Relaxed structures: Si4Ge3Sn

One point defect at a time was put into Si4Ge3Sn: Si vacancy (next to 1 Ge, 1 Si and 2 Sn); Ge vacancy (next to 2 Ge and 2 Si). The perfect cell has 32 atoms. Its lattice was held, and the atoms relaxed.

Si4Ge3Sn (P1), relaxed in PBE (GPAW):
32
Lattice="6.7117 -6.0645 0.0001 5.5018 2.0215 6.9101 -7.9216 -2.0215 6.91" pbc="T T T"
Si 4.845 -4.042 0.723
Sn 5.513 -6.064 2.161
Si 1.366 -4.043 2.615
Si 1.366 0 2.615
Ge 1.877 -6.066 3.908
Ge 8.589 -4.044 3.908
Ge 1.877 -2.023 3.908
Si 4.255 -6.064 4.44
Si 4.255 -2.021 4.44
Si 4.837 -4.043 5.607
Si -1.875 -2.021 5.607
Si 4.837 0 5.607
Ge 0.538 -6.064 6.037
Ge 7.249 -4.043 6.037
Ge 0.538 -2.021 6.037
Ge 1.226 -4.044 7.332
Ge -5.486 -2.022 7.332
Ge 7.938 -2.022 7.332
Ge 1.226 -0.001 7.332
Si 3.635 -4.042 7.633
Si -3.077 -2.02 7.633
Si 3.635 0.001 7.633
Sn 4.303 -6.064 9.071
Sn -2.409 -4.043 9.071
Sn 4.303 -2.021 9.071
Si 0.156 -4.043 9.525
Si 0.156 0 9.525
Ge 0.667 -2.023 10.818
Si 3.045 -6.064 11.35
Si 3.045 -2.021 11.35
Si 3.627 -4.043 12.517
Ge -0.672 -2.021 12.947

A neutral Si vacancy (next to 1 Ge, 1 Si and 2 Sn) in Si4Ge3Sn (P1), 32-atom cell, relaxed in PBE (GPAW):
31
Lattice="6.7117 -6.0645 0.0001 5.5018 2.0215 6.9101 -7.9216 -2.0215 6.91" pbc="T T T"
Sn 5.463 -5.599 2.041
Si 1.413 -4.033 2.552
Si 1.326 0.031 2.596
Ge 1.863 -6.042 3.891
Ge 8.602 -4.054 3.918
Ge 1.837 -2.018 3.885
Si 4.256 -6.035 4.413
Si 4.231 -2.026 4.425
Si 4.81 -4.028 5.626
Si -1.882 -2.033 5.59
Si 4.841 -0.005 5.61
Ge 0.512 -6.07 6.045
Ge 0.541 -2.028 6.04
Ge 7.253 -3.986 6.051
Ge 1.219 -4.057 7.35
Ge -5.487 -2.043 7.326
Ge 8.207 -2.028 7.331
Ge 1.223 0.03 7.314
Si -3.078 -2.209 7.64
Si 3.633 -4.048 7.667
Si 3.638 0.19 7.652
Sn -2.454 -4.455 9.004
Sn 4.303 -6.156 9.085
Sn 4.319 -1.943 9.075
Si 0.127 -4.072 9.531
Si 0.164 -0.002 9.521
Ge 0.65 -2.031 10.818
Si 3.053 -6.051 11.391
Si 3.041 -2.074 11.393
Si 3.571 -4.065 12.64
Ge -0.658 -2.07 12.976
